HfMoS4 (Cm)

This crystal was derived from TiMoS4 (Cm; itself made from MoS2 by substitution) by replacing Ti by Hf.

Method
r2SCAN+D3(BJ): meta-GGA DFT (VASP), gave the structure
PBE+D3(BJ): plane-wave DFT (GPAW), relaxed for itself
LDA: plane-wave DFT (VASP), relaxed for itself

Computing times, on virtual CPUs of a shared server
Method | k-points | One run
r2SCAN+D3(BJ) (VASP) | 12×7×12 | not given
r2SCAN+D3(BJ) (GPAW) | 12×7×12 | 8.5 min on 8 CPUs
PBE+D3(BJ) (GPAW) | 12×7×12 | 3.5 min on 8 CPUs
LDA (VASP) | 12×7×12 | not given
r2SCAN+rVV10 (VASP) | 12×7×12 | not given
One run is the wall time to compute the 6-atom cell from scratch, at fixed geometry with those k-points, plus any analysis of its bands, orbitals and charges, which differs between methods.

The density of states is a broadened average over interpolated bands, and can be 20% or more from the value at the Fermi level itself. The formation energy's elemental references include the S8 molecule.

Structure
The crystal is monoclinic, Cm (No. 8), with a = 12.232 Å, b = 3.313 Å, c = 5.865 Å, β = 99.8°. Its sites are S 2a (0.8738, 0, 0.303), 2a (0.1267, 0, 0.393), 2a (0.3703, 0, 0.775), 2a (0.6303, 0, 0.868); Hf 2a (0.0002, 0, 0.996); Mo 2a (0.5007, 0, 0.500).

Properties
Formation energy (eV/atom): r2SCAN+D3(BJ) gives −1.225, PBE+D3(BJ) gives −1.141, LDA gives −1.194
Volume per atom (Å³): r2SCAN+D3(BJ) gives 19.52, PBE+D3(BJ) gives 18.76, LDA gives 18.10
Density of states at E_F (states/eV per atom): r2SCAN+D3(BJ) gives 0.48, PBE+D3(BJ) gives 0.52, LDA gives 0.51

It has no band gap in r2SCAN+D3(BJ), and the states at the Fermi level are mainly Mo d and S p.